Relaxed structures: ScAl3

In ScAl3, a fraction x of the Sc atoms was replaced by Li. Every composition used one cell of 8 atoms with 2 of these sites, and the atoms and the lattice relaxed.

ScAl3 (Pm-3m), relaxed in optB88-vdW (SIESTA):
{"group": "Pm-3m", "cell": {"a": 4.13}, "sites": [["Al", "3c", 0, 0.5, 0.5], ["Sc", "1a", 0, 0, 0]]}

LiScAl6 (Fm-3m), relaxed in PBE (VASP):
{"group": "Fm-3m", "cell": {"a": 8.151}, "sites": [["Al", "24d", 0, 0.25, 0.25], ["Li", "4a", 0, 0, 0], ["Sc", "4b", 0, 0, 0.5]]}

LiScAl6 (Fm-3m), relaxed in optB88-vdW (SIESTA):
{"group": "Fm-3m", "cell": {"a": 8.21}, "sites": [["Al", "24d", 0, 0.25, 0.25], ["Li", "4a", 0, 0, 0], ["Sc", "4b", 0, 0, 0.5]]}

LiAl3 (Pm-3m), relaxed in optB88-vdW (SIESTA):
{"group": "Pm-3m", "cell": {"a": 4.065}, "sites": [["Al", "3c", 0, 0.5, 0.5], ["Li", "1a", 0, 0, 0]]}
